Relaxed structures from a DFT study of interstitial Cu in ZrSiO4 (I41/amd)

They can include metastable forms and reference structures, such as a clean host or a free molecule. Learned potentials proposed many of the starting structures, and made any amorphous part.

A periodic cell (CuO168Si42Zr42, charge +3, atomic moments summing to 1.9 μB), relaxed in r2SCAN:
253
Lattice="-13.2452 0 5.988 -6.6226 -13.2452 0 3.3113 3.3113 14.9701" pbc="T T T"
O -4.531 -8.299 0.336
Si -3.308 -4.953 0.745
O -6.754 -10.346 1.126
O -6.827 -12.818 1.195
O -9.915 -12.811 1.821
O -3.305 -6.172 1.82
O -3.314 -3.734 1.82
Si -6.773 -11.496 2.226
Si -6.625 -4.952 2.254
Zr -3.368 -1.657 2.262
O -1.211 -1.691 2.643
O -7.843 -8.282 2.677
O -5.404 -8.299 2.658
O -5.426 -1.645 2.68
O -12.025 -11.601 3.313
O -7.843 -4.955 3.33
O -5.403 -4.965 3.324
O -7.84 -11.516 3.394
Si -6.617 -8.29 3.742
Zr -3.313 -4.957 3.746
Si -6.647 -1.66 3.748
Zr -9.965 -11.58 3.751
Zr -9.934 -4.973 3.753
O -9.945 -9.505 4.166
O -9.938 -7.06 4.17
O -3.318 -7.053 4.161
O -3.312 -2.865 4.16
O -10.005 -2.85 4.221
O -3.29 -0.43 4.163
O -13.239 -9.519 4.81
O -6.568 -9.54 4.787
O -13.249 -7.085 4.809
O -6.622 -7.078 4.821
O -6.62 -2.875 4.824
O -6.644 -0.438 4.821
O -0.019 -0.387 4.793
Zr -13.22 -11.594 5.227
Si -9.935 -8.284 5.239
Zr -13.245 -5.028 5.215
Zr -6.617 -4.976 5.241
Si -3.286 -1.65 5.237
Si -9.921 -1.607 5.249
Zr -6.678 -11.582 5.329
O -15.343 -11.52 5.586
O -11.16 -11.604 5.667
O -8.732 -11.593 5.689
O -11.162 -4.986 5.67
O -8.717 -4.971 5.668
O -4.527 -4.967 5.663
O -2.088 -4.956 5.655
O -17.854 -11.755 6
O -15.338 -8.287 6.304
O -11.153 -8.288 6.313
O -8.707 -8.303 6.302
O -4.54 -8.265 6.317
O -8.721 -1.693 6.34
O -2.059 -1.662 6.297
O -4.507 -1.647 6.304
O -11.182 -1.474 6.347
Zr -13.244 -8.297 6.737
Zr -6.622 -8.264 6.746
Si -9.937 -5.006 6.732
Si -3.305 -4.966 6.735
Zr -13.43 -1.801 6.665
Zr -6.564 -1.67 6.723
Si -9.952 -11.603 6.756
Si -16.41 -11.498 6.754
O -13.257 -10.39 7.16
O -6.633 -10.376 7.171
O -13.251 -6.205 7.151
O -6.627 -6.184 7.161
O -13.217 -3.768 7.168
O -6.615 -3.746 7.162
O -6.647 0.424 7.161
O -0.001 0.441 7.172
Cu -11.59 0.144 7.485
O -9.949 -10.383 7.816
O -9.926 -6.207 7.814
O -3.308 -6.186 7.809
O -9.96 -3.768 7.801
O -3.305 -3.745 7.805
O -9.732 0.427 7.787
O -3.314 0.42 7.815
O -16.429 -10.347 7.855
Si -13.226 -11.605 8.237
Zr -9.935 -8.303 8.231
Zr -3.314 -8.272 8.233
Zr -16.551 -8.232 8.235
Si -13.239 -5.005 8.237
Si -6.62 -4.967 8.238
Zr -3.274 -1.665 8.241
Zr -9.746 -1.8 8.307
Si -0.006 1.655 8.256
O -11.996 -1.475 8.623
O -14.467 -8.277 8.658
O -12.029 -8.291 8.653
O -7.842 -8.282 8.654
O -5.403 -8.275 8.664
O -7.768 -1.685 8.677
O -5.359 -1.653 8.652
O -1.195 -1.659 8.652
O -18.574 -11.754 8.97
O -14.444 -11.606 9.324
O -12.016 -11.601 9.308
O -14.461 -4.967 9.3
O -12.014 -4.986 9.298
O -7.848 -4.952 9.302
O -5.402 -4.976 9.309
O -1.226 1.65 9.316
O 1.215 1.661 9.316
Si -13.246 -8.284 9.729
Si -6.626 -8.279 9.731
Zr -3.308 -4.966 9.726
Si 0.02 -1.654 9.73
Si -13.255 -1.607 9.721
Zr -3.309 1.641 9.741
Zr -16.464 -11.546 9.786
Zr -9.928 -5.026 9.751
Si -6.541 -1.66 9.756
O -9.894 -0.446 10.128
O -16.579 -9.493 10.168
O -9.937 -9.514 10.153
O -9.938 -7.081 10.154
O -3.278 -7.059 10.168
O -9.907 -2.884 10.161
O -3.298 -2.879 10.157
O -3.294 -0.444 10.161
O -13.172 -2.849 10.749
O -13.254 -9.505 10.8
O -6.627 -9.497 10.805
O -13.244 -7.059 10.796
O -6.634 -7.06 10.805
O -6.582 -2.879 10.814
O -6.592 -0.434 10.809
O 0.014 -0.438 10.804
Si -16.568 -8.262 11.234
Si -9.947 -8.3 11.226
Si -3.285 -8.279 11.233
Zr -13.24 -4.972 11.217
Zr -6.614 -4.969 11.233
Si -3.299 -1.663 11.234
Si -9.914 -1.646 11.234
Zr -6.595 1.655 11.248
Zr -0.012 1.652 11.23
O -17.789 -11.596 11.593
O -11.147 -4.97 11.642
O -8.712 -4.981 11.648
O -2.083 -4.957 11.645
O -15.351 -11.579 11.658
O -4.525 -4.967 11.653
O -4.531 1.649 11.654
O -2.096 1.654 11.658
O 2.081 1.66 11.656
O -15.345 -8.273 12.296
O -11.165 -8.287 12.293
O -8.728 -8.286 12.298
O -4.526 -8.272 12.294
O -4.519 -1.658 12.308
O -2.082 -1.663 12.307
O -11.147 -1.637 12.282
O -8.699 -1.65 12.301
Si -16.591 -11.586 12.719
Zr -13.253 -8.275 12.713
Zr -6.66 -8.276 12.705
Si -9.931 -4.967 12.723
Si -3.301 -4.951 12.715
Zr -13.222 -1.664 12.73
Zr -6.606 -1.66 12.74
Zr -0.001 -1.665 12.724
Si -3.315 1.655 12.729
O -13.254 -10.37 13.149
O -6.651 -10.368 13.148
O -13.246 -6.18 13.135
O -13.238 -3.743 13.125
O -6.627 -3.75 13.149
O -6.631 0.439 13.15
O -0.036 0.43 13.145
O -6.617 -6.193 13.152
O -16.597 -10.367 13.787
O -9.953 -10.371 13.798
O -9.937 -6.185 13.795
O -3.292 -6.183 13.782
O -9.931 -3.741 13.787
O -3.303 -3.745 13.803
O -9.964 0.438 13.785
O -3.319 0.437 13.802
Zr -9.947 -8.277 14.211
Zr -3.41 -8.235 14.165
Si -13.242 -4.962 14.208
Si -6.625 -4.968 14.222
Zr -9.919 -1.657 14.225
Zr -3.307 -1.644 14.225
Si -6.642 1.657 14.223
Si -0.08 1.652 14.202
O -14.47 -8.279 14.631
O -12.029 -8.276 14.633
O -7.859 -8.283 14.642
O -5.43 -8.29 14.628
O -12.012 -1.656 14.637
O -1.215 -1.659 14.647
O -7.836 -1.645 14.657
O -5.398 -1.647 14.657
O -14.459 -4.958 15.285
O -12.026 -4.959 15.285
O -7.841 -4.969 15.297
O -5.403 -4.958 15.293
O 1.148 1.63 15.279
O -7.861 1.654 15.296
O -5.428 1.654 15.303
O -1.263 1.664 15.303
Si -13.25 -8.279 15.691
Si -6.649 -8.281 15.715
Zr -9.934 -4.967 15.711
Zr -3.321 -4.919 15.715
Si -6.618 -1.649 15.73
Zr -9.947 1.656 15.717
Zr -3.348 1.656 15.717
O -9.937 -9.504 16.136
O -9.924 -7.06 16.132
O -9.93 -2.876 16.139
O -9.929 -0.431 16.147
O -16.532 -9.499 16.154
O -3.311 -2.863 16.153
O -3.313 -0.425 16.151
O -13.251 -9.494 16.776
O -13.244 -7.065 16.777
O -6.617 -7.067 16.791
O -13.233 -2.875 16.79
O -6.617 -2.869 16.803
O -6.625 -0.432 16.814
Si -9.921 -8.28 17.192
Zr -13.249 -4.952 17.199
Zr -6.628 -4.96 17.213
Si -9.931 -1.658 17.211
Zr -6.643 1.648 17.211
O -11.165 -4.997 17.642
O -8.718 -4.976 17.635
O -4.563 1.647 17.657
O -8.717 1.674 17.658
O -15.331 -8.289 18.347
O -11.142 -8.281 18.26
O -11.149 -1.67 18.289
O -8.716 -1.662 18.293
Zr -13.196 -8.271 18.619
Si -9.938 -4.992 18.703
Si -9.948 1.665 18.709
O -13.243 -3.768 19.131
O -13.302 -6.231 19.164
O -6.602 2.923 19.158
O -9.956 0.425 19.78
O -9.972 2.863 19.815
Si -13.254 -4.98 20.208
O -12.015 -1.64 20.637

A periodic cell (CuO168Si42Zr42, charge -1), relaxed in r2SCAN:
253
Lattice="-13.2452 0 5.988 -6.6226 -13.2452 0 3.3113 3.3113 14.9701" pbc="T T T"
O -4.537 -8.282 0.314
Si -3.323 -4.969 0.736
O -6.623 -12.823 1.175
O -6.621 -10.387 1.169
O -9.935 -12.811 1.815
O -3.29 -6.19 1.812
O -3.298 -3.751 1.818
Si -6.625 -11.604 2.244
Zr -3.301 -1.66 2.245
Si -6.524 -5.061 2.256
O -7.83 -8.293 2.663
O -5.395 -8.29 2.672
O -1.219 -1.654 2.672
O -5.407 -1.641 2.657
O -12.028 -11.596 3.316
O -7.844 -11.599 3.316
O -7.76 -5.036 3.326
O -5.329 -5.018 3.327
Zr -9.938 -11.585 3.738
Si -6.618 -8.291 3.741
Zr -10.059 -5.005 3.712
Si -6.616 -1.664 3.739
Zr -3.269 -4.972 3.753
O -10.029 -2.879 4.138
O -9.931 -9.514 4.179
O -9.88 -7.081 4.176
O -3.297 -7.061 4.168
O -3.309 -2.876 4.167
O -3.314 -0.439 4.164
O -13.244 -9.538 4.804
O -6.625 -9.509 4.811
O -6.61 -7.077 4.822
O -6.602 -2.892 4.798
O -6.634 -0.446 4.806
O -0.004 -0.437 4.812
O -13.379 -7.144 4.909
Zr -13.247 -11.6 5.238
Zr -6.63 -11.595 5.235
Si -9.928 -8.293 5.245
Zr -6.621 -4.984 5.248
Si -9.954 -1.673 5.229
Si -3.312 -1.656 5.24
Zr -13.26 -5.018 5.254
O -17.78 -11.588 5.662
O -15.342 -11.598 5.659
O -11.16 -11.601 5.664
O -8.721 -11.595 5.665
O -4.52 -4.97 5.673
O -2.078 -4.97 5.674
O -11.158 -4.935 5.733
O -8.698 -4.949 5.661
O -15.357 -8.319 6.338
O -11.156 -8.275 6.311
O -8.713 -8.296 6.325
O -4.529 -8.278 6.311
O -11.153 -1.655 6.325
O -8.715 -1.685 6.283
O -4.535 -1.658 6.308
O -2.094 -1.655 6.313
Si -16.56 -11.594 6.733
Si -9.942 -11.591 6.737
Zr -13.259 -8.298 6.748
Zr -6.623 -8.281 6.738
Si -9.905 -4.956 6.743
Si -3.302 -4.967 6.742
Zr -13.241 -1.676 6.737
Zr -6.624 -1.666 6.738
O -13.249 -10.387 7.161
O -6.643 -10.368 7.151
O -13.255 -6.203 7.191
O -6.62 -6.189 7.167
O -13.256 -3.744 7.184
O -6.615 -3.749 7.166
O -6.628 0.422 7.16
O -0.01 0.439 7.16
O -16.565 -10.378 7.81
O -9.946 -10.371 7.809
O -9.902 -6.183 7.816
O -3.298 -6.185 7.815
O -9.894 -3.745 7.83
O -3.301 -3.746 7.812
O -9.93 0.429 7.8
O -3.32 0.435 7.808
Si -13.251 -11.604 8.233
Si -6.65 -11.583 8.225
Zr -16.556 -8.281 8.231
Zr -9.934 -8.272 8.235
Zr -3.312 -8.278 8.239
Si -13.23 -4.969 8.24
Si -6.612 -4.968 8.239
Zr -9.93 -1.661 8.236
Zr -3.309 -1.655 8.238
O -14.465 -8.292 8.668
O -12.022 -8.283 8.664
O -7.844 -8.277 8.662
O -5.407 -8.276 8.657
O -12.022 -1.659 8.663
O -7.836 -1.653 8.656
O -5.4 -1.657 8.658
O -1.222 -1.659 8.662
O -18.651 -11.598 9.301
O -14.471 -11.597 9.302
O -12.032 -11.595 9.305
O -14.443 -4.969 9.322
O -12.008 -4.967 9.31
O -7.828 -4.969 9.313
O -5.388 -4.968 9.303
O -1.246 1.66 9.296
O 1.186 1.695 9.295
Zr -16.561 -11.592 9.723
Si -13.241 -8.281 9.735
Si -6.625 -8.274 9.733
Zr -9.919 -4.961 9.735
Zr -3.301 -4.963 9.731
Si -13.243 -1.658 9.731
Si -6.617 -1.653 9.739
Si 0.016 -1.652 9.719
Zr -3.327 1.656 9.732
O -9.934 -0.432 10.147
O -16.558 -9.499 10.155
O -9.934 -9.496 10.159
O -9.934 -7.055 10.157
O -3.305 -7.055 10.161
O -9.931 -2.87 10.155
O -3.296 -2.873 10.156
O -3.305 -0.433 10.154
O -13.24 -9.499 10.806
O -6.639 -9.492 10.806
O -13.242 -7.059 10.806
O -6.617 -7.054 10.803
O -13.246 -2.877 10.802
O -6.611 -2.878 10.801
O -6.614 -0.428 10.801
O 0.003 -0.423 10.779
Si -16.553 -8.28 11.228
Si -9.934 -8.274 11.228
Si -3.316 -8.284 11.224
Zr -13.228 -4.966 11.234
Zr -6.616 -4.957 11.232
Si -3.276 -1.652 11.231
Si -9.929 -1.649 11.228
Zr -6.63 1.651 11.231
Zr -0.025 1.658 11.222
O -17.785 -11.575 11.638
O -15.344 -11.576 11.64
O -4.52 -4.976 11.645
O -11.147 -4.959 11.659
O -8.711 -4.961 11.654
O -2.079 -4.968 11.651
O -2.103 1.65 11.654
O -4.537 1.67 11.658
O 2.025 1.675 11.67
O -15.335 -8.275 12.301
O -11.152 -8.27 12.303
O -8.715 -8.262 12.301
O -4.533 -8.283 12.299
O -4.505 -1.652 12.296
O -2.054 -1.65 12.296
O -11.159 -1.647 12.285
O -8.71 -1.646 12.287
Si -16.564 -11.572 12.708
Zr -13.245 -8.274 12.725
Zr -6.625 -8.274 12.725
Si -9.927 -4.95 12.732
Si -3.303 -4.978 12.718
Zr -13.239 -1.659 12.726
Zr 0.101 -1.64 12.693
Si -3.318 1.66 12.73
Zr -6.611 -1.656 12.775
O -13.277 -10.349 13.146
O -13.245 -3.751 13.142
O -6.624 -3.766 13.136
O -0.008 0.44 13.143
O -6.6 0.468 13.143
O -6.642 -10.362 13.156
O -13.232 -6.185 13.158
O -6.621 -6.191 13.153
O -16.567 -10.359 13.785
O -9.908 -10.351 13.789
O -9.925 -6.168 13.803
O -3.304 -6.201 13.786
O -3.31 -3.762 13.787
O -9.933 -3.731 13.8
O -9.949 0.453 13.768
O -3.323 0.453 13.82
Zr -3.317 -8.29 14.221
Zr -9.93 -8.241 14.222
Si -13.231 -4.96 14.225
Si -6.619 -4.967 14.225
Zr -3.341 -1.678 14.197
Zr -9.925 -1.631 14.228
Si -6.617 1.68 14.222
Si 0.002 1.656 14.215
O -12.021 -8.268 14.649
O -7.843 -8.268 14.649
O -5.405 -8.276 14.648
O -12.042 -1.689 14.607
O -5.436 -1.699 14.627
O -7.821 -1.605 14.57
O -1.233 -1.648 14.646
O -14.463 -8.272 14.652
O -14.451 -4.957 15.297
O -7.836 -4.973 15.3
O -5.392 -4.986 15.286
O -12.01 -4.947 15.296
O -7.85 1.643 15.29
O 1.219 1.647 15.291
O -1.214 1.658 15.293
O -5.381 1.769 15.267
Si -13.241 -8.267 15.72
Si -6.624 -8.27 15.722
Zr -3.313 -4.994 15.708
Zr -9.912 -4.895 15.739
Zr -9.991 1.632 15.695
Zr -3.286 1.715 15.694
Si -6.735 -1.5 15.839
O -16.575 -9.492 16.129
O -9.927 -9.475 16.14
O -9.93 -7.031 16.148
O -3.254 -2.918 16.123
O -9.796 -2.809 16.13
O -10.155 -0.401 16.076
O -3.275 -0.47 16.182
O -13.245 -9.482 16.799
O -6.623 -7.056 16.797
O -13.24 -7.047 16.791
O -13.206 -2.864 16.791
O -6.611 -2.895 16.773
O -7.958 -0.827 16.94
Cu -5.229 -0.223 16.886
Si -9.933 -8.252 17.213
Zr -13.231 -4.953 17.216
Zr -6.615 -4.931 17.218
Si -9.628 -1.546 17.209
Zr -6.785 1.684 17.22
O -11.144 -4.949 17.634
O -4.544 1.618 17.64
O -8.816 1.72 17.624
O -8.711 -4.955 17.676
O -11.033 -1.542 18.247
O -15.34 -8.291 18.285
O -11.157 -8.281 18.282
O -8.792 -2.123 18.563
Zr -13.249 -8.273 18.712
Si -9.946 -4.975 18.733
Si -10.004 1.659 18.725
O -13.238 -6.183 19.134
O -13.217 -3.743 19.138
O -6.656 2.872 19.139
O -9.911 0.433 19.784
O -9.972 2.874 19.799
Si -13.242 -4.965 20.21
O -12.038 -1.657 20.616

A periodic cell (CuO168Si42Zr42, charge -3), relaxed in r2SCAN:
253
Lattice="-13.2452 0 5.988 -6.6226 -13.2452 0 3.3113 3.3113 14.9701" pbc="T T T"
O -4.536 -8.267 0.316
Si -3.319 -4.99 0.729
O -6.778 -12.705 1.085
O -6.704 -10.299 1.148
O -9.965 -12.784 1.818
O -3.299 -6.189 1.825
O -3.322 -3.756 1.783
Si -6.743 -11.527 2.199
Si -6.617 -4.953 2.25
Zr -3.297 -1.65 2.235
O -7.858 -8.264 2.676
O -5.422 -8.256 2.656
O -1.334 -1.731 2.748
O -5.421 -1.641 2.654
O -5.484 -11.493 3.24
O -12.045 -11.571 3.316
O -7.912 -11.552 3.315
O -7.837 -4.952 3.322
O -5.393 -4.966 3.312
Zr -9.966 -11.59 3.747
Si -6.631 -8.282 3.741
Zr -3.256 -4.951 3.717
Si -6.625 -1.637 3.743
Zr -9.942 -4.947 3.759
O -9.961 -9.487 4.16
O -9.946 -7.05 4.176
O -3.299 -7.042 4.173
O -9.969 -2.855 4.174
O -3.372 -2.884 4.173
O -3.352 -0.424 4.18
O -13.243 -9.484 4.81
O -6.632 -9.502 4.811
O -13.246 -7.05 4.828
O -6.627 -7.06 4.813
O -6.609 -2.865 4.805
O -6.617 -0.413 4.808
O -0.136 -0.467 4.854
Zr -13.252 -11.551 5.247
Zr -6.647 -11.648 5.237
Si -9.948 -8.276 5.241
Zr -6.606 -4.96 5.231
Zr -13.29 -4.943 5.228
Si -3.322 -1.658 5.232
Si -9.967 -1.649 5.277
O -15.336 -11.539 5.621
O -17.781 -11.576 5.678
O -11.158 -11.568 5.67
O -8.725 -11.572 5.668
O -8.705 -4.974 5.655
O -4.527 -4.976 5.66
O -2.084 -4.968 5.662
O -11.146 -4.932 5.669
O -11.159 -8.276 6.321
O -8.72 -8.294 6.301
O -4.54 -8.262 6.31
O -15.333 -8.244 6.3
O -8.689 -1.664 6.272
O -2.115 -1.68 6.319
O -4.537 -1.648 6.315
O -11.16 -1.672 6.38
Si -16.53 -11.567 6.722
Si -9.938 -11.581 6.739
Zr -6.63 -8.285 6.721
Si -9.921 -4.989 6.735
Si -3.307 -4.97 6.725
Zr -6.622 -1.641 6.73
Zr -13.243 -8.144 6.771
O -13.715 -3.804 6.878
Zr -13.265 -1.698 6.885
O -6.606 -3.753 7.146
O -6.603 0.474 7.146
O -6.62 -10.368 7.156
O -13.243 -10.32 7.163
O -6.628 -6.191 7.158
O -13.142 -6.057 7.206
O -0.012 0.444 7.171
O -9.788 0.44 7.747
O -9.928 -10.365 7.813
O -16.534 -10.346 7.782
O -9.907 -6.228 7.784
O -3.307 -6.188 7.801
O -9.889 -3.81 7.84
O -3.312 -3.756 7.806
O -3.304 0.442 7.805
Si -13.224 -11.55 8.223
Si -6.624 -11.581 8.232
Zr -16.563 -8.295 8.249
Zr -9.938 -8.279 8.237
Zr -3.323 -8.278 8.222
Si -6.627 -4.966 8.226
Si -13.153 -4.639 8.235
Zr -3.293 -1.655 8.216
Zr -9.864 -1.703 8.297
O -12.449 -2.999 8.529
O -7.844 -8.287 8.65
O -7.755 -1.68 8.609
O -12.019 -8.257 8.682
O -5.408 -8.271 8.655
O -14.46 -8.233 8.658
O -5.356 -1.642 8.668
O -1.216 -1.647 8.65
Cu -11.748 -0.226 9.014
O -14.408 -11.581 9.322
O -11.992 -11.568 9.288
O -7.833 -4.974 9.312
O -5.401 -4.966 9.294
O -14.414 -4.826 9.319
O -1.217 1.67 9.309
O 1.22 1.66 9.301
O -12.004 -5.187 9.368
Si -13.127 -1.782 9.592
Zr -16.533 -11.698 9.723
Si -13.249 -8.254 9.74
Si -6.628 -8.275 9.724
Zr -9.971 -4.982 9.735
Zr -3.314 -4.961 9.718
Si -6.584 -1.638 9.731
Si 0.012 -1.649 9.706
Zr -3.308 1.654 9.733
O -16.607 -9.483 10.137
O -3.32 -7.048 10.146
O -9.934 -9.505 10.165
O -9.898 -7.071 10.159
O -9.938 -2.886 10.187
O -3.3 -2.876 10.152
O -3.297 -0.431 10.157
O -9.299 -0.471 10.289
O -13.236 -9.489 10.797
O -6.629 -9.494 10.795
O -13.294 -7.071 10.844
O -6.629 -7.056 10.797
O -6.615 -2.869 10.796
O -6.536 -0.438 10.825
O 0.008 -0.431 10.785
O -13.197 -2.85 10.889
Zr -13.259 -11.584 11.213
Si -16.57 -8.282 11.213
Si -9.935 -8.283 11.23
Si -3.316 -8.268 11.217
Zr -13.229 -4.953 11.213
Zr -6.633 -4.956 11.216
Si -3.304 -1.655 11.22
Si -9.823 -1.645 11.242
Zr 0.012 1.656 11.225
O -17.782 -11.654 11.644
O -4.539 -4.957 11.639
O -2.102 -4.962 11.637
O -4.531 1.661 11.648
O 2.094 1.689 11.635
O -15.313 -11.509 11.692
O -11.148 -4.985 11.68
O -8.707 -4.964 11.668
O -2.088 1.654 11.659
O -15.357 -8.296 12.303
O -11.158 -8.268 12.299
O -8.72 -8.285 12.305
O -4.543 -8.267 12.28
O -4.515 -1.668 12.301
O -11.088 -1.556 12.274
O -2.086 -1.649 12.291
O -8.676 -1.806 12.399
Si -16.562 -11.584 12.716
Zr -13.262 -8.273 12.718
Zr -6.632 -8.273 12.719
Si -9.928 -4.967 12.736
Si -3.319 -4.958 12.712
Zr -0.002 -1.666 12.705
Zr -13.23 -1.644 12.664
Zr -6.608 -1.649 12.739
Si -3.316 1.66 12.722
O -6.639 -10.365 13.132
O -6.638 -6.178 13.143
O -6.602 -3.742 13.149
O 0.015 0.438 13.147
O -13.223 -10.359 13.152
O -13.249 -6.195 13.166
O -13.233 -3.744 13.166
O -6.624 0.44 13.157
O -16.604 -10.364 13.793
O -9.948 -10.363 13.791
O -9.92 -6.189 13.807
O -3.318 -6.172 13.779
O -9.959 -3.758 13.816
O -3.315 -3.735 13.782
O -9.897 0.448 13.8
O -3.327 0.439 13.79
Zr -9.948 -8.275 14.221
Zr -3.333 -8.287 14.206
Si -13.244 -4.965 14.221
Si -6.626 -4.96 14.217
Zr -9.922 -1.65 14.218
Zr -3.31 -1.644 14.218
Si -6.617 1.666 14.22
Si -0.005 1.667 14.217
O -14.475 -8.283 14.649
O -7.871 -8.274 14.644
O -5.45 -8.239 14.61
O -12.008 -1.645 14.633
O -12.033 -8.272 14.651
O -1.256 -1.657 14.653
O -7.832 -1.638 14.683
O -5.396 -1.644 14.652
O -14.467 -4.968 15.293
O -12.029 -4.978 15.303
O -5.41 -4.951 15.29
O -7.847 -4.949 15.289
O -7.84 1.676 15.286
O -5.402 1.662 15.298
O -1.253 1.655 15.257
O 1.189 1.722 15.297
Si -13.254 -8.275 15.719
Si -6.647 -8.262 15.71
Zr -9.941 -4.955 15.723
Zr -3.316 -4.94 15.704
Si -6.607 -1.641 15.736
Zr -9.931 1.666 15.714
Zr -3.312 1.662 15.724
O -16.565 -9.481 16.127
O -9.946 -9.486 16.14
O -9.945 -7.048 16.146
O -9.933 -2.868 16.13
O -3.325 -2.857 16.141
O -9.926 -0.422 16.145
O -3.322 -0.422 16.147
O -13.245 -9.491 16.794
O -13.258 -7.053 16.787
O -6.647 -7.035 16.774
O -13.246 -2.874 16.766
O -6.595 -2.867 16.798
O -6.602 -0.419 16.803
Si -9.951 -8.269 17.214
Zr -13.253 -4.964 17.212
Zr -6.628 -4.952 17.218
Si -9.922 -1.651 17.207
Zr -6.634 1.668 17.23
O -11.159 -4.949 17.647
O -8.723 -4.944 17.639
O -8.716 1.713 17.6
O -4.546 1.675 17.654
O -11.161 -1.676 18.25
O -15.338 -8.262 18.268
O -11.173 -8.271 18.274
O -8.688 -1.685 18.251
Zr -13.258 -8.276 18.718
Si -9.938 -4.954 18.722
Si -9.921 1.676 18.705
O -13.251 -6.183 19.135
O -13.288 -3.765 19.102
O -6.664 2.886 19.163
O -9.875 0.396 19.655
O -9.923 2.899 19.757
Si -13.247 -4.96 20.206
O -12.112 -1.794 20.537
